Relaxed structures: TiSiC2

One point defect at a time was put into TiSiC2: C vacancy (site 3 of 6); Ti vacancy (site 3 of 3). The perfect cell has 36 atoms. Its lattice was held, and the atoms relaxed.

A neutral C vacancy (site 3 of 6) in TiSiC2 (P3m1), 36-atom cell, relaxed in r2SCAN (VASP):
{"group": "P31m", "cell": {"a": 5.532, "c": 15.903}, "sites": [["C", "1a", 0, 0, 0.0292], ["C", "2b", "1/3", "2/3", 0.0379], ["C", "2b", "1/3", "2/3", 0.7032], ["C", "3c", 0, 0.33, 0.2144], ["C", "3c", 0, 0.3312, 0.5455], ["C", "3c", 0, 0.6648, 0.8567], ["C", "3c", 0, 0.6664, 0.3906], ["Si", "1a", 0, 0, 0.8518], ["Si", "2b", "1/3", "2/3", 0.824], ["Si", "3c", 0, 0.3465, 0.662], ["Si", "3c", 0, 0.6681, 0.505], ["Ti", "1a", 0, 0, 0.1637], ["Ti", "2b", "1/3", "2/3", 0.1672], ["Ti", "3c", 0, 0.3328, 0.341], ["Ti", "3c", 0, 0.6606, 0.9935]]}

A neutral C vacancy (site 3 of 6) in TiSiC2 (P3m1), 36-atom cell, relaxed in PBEsol (VASP):
{"group": "P31m", "cell": {"a": 5.518, "c": 15.838}, "sites": [["C", "1a", 0, 0, 0.0276], ["C", "2b", "1/3", "2/3", 0.0383], ["C", "2b", "1/3", "2/3", 0.7038], ["C", "3c", 0, 0.3289, 0.2134], ["C", "3c", 0, 0.3309, 0.5453], ["C", "3c", 0, 0.6639, 0.8579], ["C", "3c", 0, 0.6661, 0.3894], ["Si", "1a", 0, 0, 0.8551], ["Si", "2b", "1/3", "2/3", 0.8252], ["Si", "3c", 0, 0.3444, 0.6627], ["Si", "3c", 0, 0.6678, 0.5047], ["Ti", "1a", 0, 0, 0.162], ["Ti", "2b", "1/3", "2/3", 0.167], ["Ti", "3c", 0, 0.3324, 0.3399], ["Ti", "3c", 0, 0.6593, 0.9939]]}

A neutral Ti vacancy (site 3 of 3) in TiSiC2 (P3m1), 36-atom cell, spin-polarized, relaxed in r2SCAN (VASP):
{"group": "P31m", "cell": {"a": 5.532, "c": 15.903}, "sites": [["C", "1a", 0, 0, 0.3922], ["C", "1a", 0, 0, 0.8452], ["C", "2b", "1/3", "2/3", 0.3916], ["C", "2b", "1/3", "2/3", 0.8573], ["C", "3c", 0, 0.3331, 0.7022], ["C", "3c", 0, 0.3392, 0.0393], ["C", "3c", 0, 0.6663, 0.5462], ["C", "3c", 0, 0.6664, 0.2162], ["Si", "1a", 0, 0, 0.5083], ["Si", "2b", "1/3", "2/3", 0.5079], ["Si", "3c", 0, 0.3384, 0.8235], ["Si", "3c", 0, 0.6672, 0.6655], ["Ti", "2b", "1/3", "2/3", 0.9897], ["Ti", "3c", 0, 0.3357, 0.1663], ["Ti", "3c", 0, 0.6671, 0.344]]}

A neutral Ti vacancy (site 3 of 3) in TiSiC2 (P3m1), 36-atom cell, spin-polarized, relaxed in PBEsol (VASP):
{"group": "P31m", "cell": {"a": 5.518, "c": 15.838}, "sites": [["C", "1a", 0, 0, 0.3913], ["C", "1a", 0, 0, 0.8454], ["C", "2b", "1/3", "2/3", 0.3904], ["C", "2b", "1/3", "2/3", 0.8593], ["C", "3c", 0, 0.3321, 0.7034], ["C", "3c", 0, 0.3325, 0.0378], ["C", "3c", 0, 0.6658, 0.5464], ["C", "3c", 0, 0.6668, 0.2149], ["Si", "1a", 0, 0, 0.5082], ["Si", "2b", "1/3", "2/3", 0.5076], ["Si", "3c", 0, 0.3406, 0.8259], ["Si", "3c", 0, 0.6675, 0.6664], ["Ti", "2b", "1/3", "2/3", 0.9924], ["Ti", "3c", 0, 0.3366, 0.1643], ["Ti", "3c", 0, 0.6672, 0.3423]]}
